Relaxed structures: PdTe2O5

One point defect at a time was put into PdTe2O5: O vacancy (site 1 of 3); O interstitial. The perfect cell has 32 atoms. Its lattice was held, and the atoms relaxed.

PdTe2O5 (C2/c), relaxed in HSE06:
{"group": "C2/c", "cell": {"a": 12.487, "b": 5.535, "c": 7.703, "beta": 110.83}, "sites": [["O", "4e", 0, 0.4253, 0.25], ["O", "8f", 0.128, 0.2332, 0.6344], ["O", "8f", 0.1335, 0.2256, 0.0099], ["Pd", "4a", 0, 0, 0], ["Te", "8f", 0.1509, 0.4413, 0.8331]]}

PdTe2O5 (started in C2/c), relaxed in PBEsol (doubtful: it relaxed to a cell whose proportions differ from the given one's by over 8%):
{"group": "P-1", "cell": {"a": 5.458, "b": 6.708, "c": 7.402, "alpha": 70.96, "beta": 90.0, "gamma": 65.99}, "sites": [["O", "2i", 0.0916, 0.2749, 0.475], ["O", "2i", 0.1036, 0.2647, 0.8694], ["O", "2i", 0.3664, 0.725, 0.0249], ["O", "2i", 0.3684, 0.7354, 0.6305], ["O", "2i", 0.414, 0, 0.2499], ["Pd", "1a", 0, 0, 0], ["Pd", "1b", 0, 0, 0.5], ["Te", "2i", 0.3012, 0.3136, 0.6614], ["Te", "2i", 0.3852, 0.3136, 0.1614]]}

A neutral O vacancy (site 1 of 3) in PdTe2O5 (C2/c), 32-atom cell, relaxed in HSE06:
31
Lattice="6.242 -2.7675 -0.1252 3.6482 2.7675 7.1275 -2.5938 -5.535 7.2527" pbc="T T T"
O 3.747 -1.476 2.582
O 3.265 -3.998 3.536
Pd 4.934 -2.795 3.535
O 6.536 -1.532 3.477
O 6.202 -4.061 4.492
Te 2.656 0.35 4.669
Te 2.623 -5.236 4.794
O 4.312 -5.967 5.283
O 4.281 -0.419 5.343
Te 5.955 0.351 5.876
Te -0.279 -2.47 6.031
O 8.631 -1.267 5.971
O 2.438 -4.135 6.288
O 2.038 -7.024 7.081
O 2.002 -1.575 7.15
O 5.278 1.569 7.109
O 5.268 -4.05 7.197
Pd 3.653 -2.793 7.182
O 4.825 -6.958 7.978
O 4.904 -1.494 8.108
Te 7.576 -3.115 8.277
Te 1.603 -5.803 8.47
O 3.005 0.403 8.947
Te 4.339 -5.805 9.372
Te 4.68 -0.319 9.525
O 1.095 -1.454 9.867
O 0.819 -4.05 10.642
Pd 2.372 -2.764 10.74
O 4.001 -1.501 10.823
O 3.586 -4.117 11.614
Pd 1.047 -2.764 14.309

A neutral O vacancy (site 1 of 3) in PdTe2O5 (C2/c), 32-atom cell, relaxed in PBEsol (doubtful: it relaxed to a cell whose proportions differ from the given one's by over 8%):
31
Lattice="6.1269 -2.7292 -0.1033 3.6004 2.7292 6.8546 -2.5265 -5.4584 6.9579" pbc="T T T"
O 3.635 -1.432 2.523
O 3.205 -3.959 3.301
Pd 4.859 -2.755 3.405
O 6.441 -1.486 3.454
O 0.046 -1.302 4.389
Te 2.557 0.272 4.463
Te 2.541 -5.266 4.561
O 4.264 -5.953 5.055
O 4.201 -0.474 5.172
Te 5.906 0.266 5.71
Te -0.191 -2.533 5.818
O 8.424 -1.269 5.812
O 2.371 -4.113 6.083
O 2.008 -6.912 6.712
O 1.964 -1.545 6.773
Pd 3.608 -2.753 6.91
O 5.213 -4.001 7.006
O 5.218 1.533 6.961
O -1.316 -4.106 7.75
O 4.903 -1.449 7.768
Te 7.399 -2.982 7.923
Te 1.552 -5.611 8.11
O 2.972 0.454 8.599
Te 4.314 -5.611 9.042
Te 4.68 -0.219 9.196
O 7.149 -4.144 9.399
O 0.814 -4 10.13
Pd 2.35 -2.718 10.309
O 3.977 -1.474 10.496
O 3.586 -4.083 11.121
Pd 1.07 -2.724 13.758

A neutral O vacancy (site 1 of 3) in PdTe2O5 (C2/c), 32-atom cell, relaxed in r2SCAN:
31
Lattice="6.2592 -2.7412 -0.1074 3.6759 2.7412 6.994 -2.5833 -5.4823 7.1014" pbc="T T T"
O 3.75 -1.428 2.56
O 3.295 -3.989 3.401
Pd 4.96 -2.769 3.47
O 6.557 -1.488 3.484
O 6.254 -4.059 4.383
Te 2.659 0.293 4.585
Te 2.645 -5.25 4.661
O 4.346 -5.966 5.17
O 4.3 -0.462 5.263
Te 5.983 0.293 5.816
Te -0.253 -2.508 5.916
O 8.646 -1.291 5.923
O 2.457 -4.112 6.148
O 2.065 -6.94 6.913
O 2.031 -1.533 6.943
Pd 3.687 -2.758 7.026
O 5.309 -4.017 7.082
O 5.298 1.522 7.063
O 4.875 -6.87 7.836
O 4.958 -1.448 7.935
Te 7.613 -3.024 8.09
Te 1.626 -5.676 8.294
O 3.034 0.445 8.772
Te 4.385 -5.681 9.228
Te 4.723 -0.255 9.359
O 1.1 -1.427 9.654
O 0.827 -4.009 10.419
Pd 2.397 -2.732 10.53
O 4.042 -1.479 10.645
O 3.624 -4.083 11.41
Pd 1.082 -2.743 14.054

A neutral O interstitial in PdTe2O5 (C2/c), 32-atom cell, relaxed in HSE06:
33
Lattice="6.242 -2.7675 -0.1252 3.6482 2.7675 7.1275 -2.5938 -5.535 7.2527" pbc="T T T"
O 3.711 -1.44 2.639
O 3.346 -4.026 3.44
Pd 5.028 -2.79 3.444
O 6.588 -1.505 3.525
O 0.064 -1.418 4.12
Te 2.643 -5.166 4.785
Te 2.665 0.398 4.763
O 4.351 -5.846 5.334
O 4.311 -0.334 5.358
O 4.875 -3.024 5.527
Te 5.85 -4.778 5.811
Te 5.995 0.352 5.92
O 8.647 -1.206 6.057
O 2.407 -4.067 6.275
O 2.127 -1.496 7.137
Pd 3.659 -8.266 7.163
O 2.003 -7.032 7.166
O 5.315 1.558 7.195
Pd 3.708 -2.821 7.255
O 5.118 -4.179 7.605
O 4.929 -1.506 8.141
O -1.335 -4.252 8.242
Te 7.637 -3.102 8.287
Te 1.307 -5.829 8.435
O 3.053 0.448 8.884
O 2.967 -5.086 9.009
Te 4.672 -5.8 9.48
Te 4.694 -0.283 9.551
O 1.191 -1.452 9.869
O 0.782 -3.975 10.73
Pd 2.425 -2.742 10.803
O 4.063 -1.501 10.832
O 3.664 -4.033 11.743

A neutral O interstitial in PdTe2O5 (C2/c), 32-atom cell, relaxed in PBEsol (doubtful: it relaxed to a cell whose proportions differ from the given one's by over 8%):
33
Lattice="6.1269 -2.7292 -0.1033 3.6004 2.7292 6.8546 -2.5265 -5.4584 6.9579" pbc="T T T"
O 3.595 -1.435 2.549
O 3.31 -4.024 3.195
Pd 4.98 -2.764 3.269
O 6.51 -1.473 3.512
O 0.2 -1.419 3.911
Te 2.538 -5.185 4.577
Te 2.566 0.32 4.551
O 4.257 -5.874 5.151
O 4.24 -0.389 5.158
O 4.82 -3.057 5.328
Te 5.796 -4.818 5.635
Te 5.951 0.252 5.736
O 8.449 -1.163 5.85
O 2.28 -4.03 6.073
O 1.995 -6.899 6.775
O 2.037 -1.432 6.758
Pd 3.619 -8.134 6.912
Pd 3.607 -2.768 7.02
O 5.256 1.53 7.021
O 5.073 -4.101 7.47
O 4.895 -1.46 7.785
O -1.205 -4.157 7.893
Te 7.432 -2.946 7.964
Te 1.257 -5.655 8.067
O 3.024 0.501 8.48
O 2.935 -4.974 8.707
Te 4.693 -5.609 9.163
Te 4.683 -0.181 9.21
O 1.13 -1.427 9.508
O 0.793 -3.947 10.195
Pd 2.417 -2.711 10.355
O 4.018 -1.455 10.503
O 3.691 -3.985 11.267

A neutral O interstitial in PdTe2O5 (C2/c), 32-atom cell, relaxed in r2SCAN:
33
Lattice="6.2592 -2.7412 -0.1074 3.6759 2.7412 6.994 -2.5833 -5.4823 7.1014" pbc="T T T"
O 3.72 -1.428 2.582
O 3.377 -4.024 3.329
Pd 5.075 -2.774 3.356
O 6.624 -1.477 3.51
O 0.126 -1.442 4.019
Te 2.671 0.347 4.649
Te 2.649 -5.178 4.676
O 4.364 -5.85 5.251
O 4.324 -0.384 5.261
O 4.931 -3.031 5.444
Te 5.879 -4.788 5.743
Te 6.019 0.282 5.835
O 8.671 -1.198 5.954
O 2.39 -4.045 6.157
O 2.125 -1.445 6.949
Pd 3.695 -8.179 7.034
O 2.049 -6.936 6.969
O 5.348 1.526 7.106
Pd 3.705 -2.785 7.153
O 5.14 -4.149 7.561
O 4.958 -1.462 7.987
O -1.285 -4.179 8.063
Te 7.661 -2.996 8.125
Te 1.333 -5.72 8.241
O 3.086 0.498 8.684
O 2.993 -4.997 8.861
Te 4.728 -5.673 9.317
Te 4.728 -0.213 9.404
O 1.205 -1.417 9.678
O 0.822 -3.96 10.463
Pd 2.463 -2.718 10.583
O 4.093 -1.467 10.678
O 3.713 -4.018 11.514
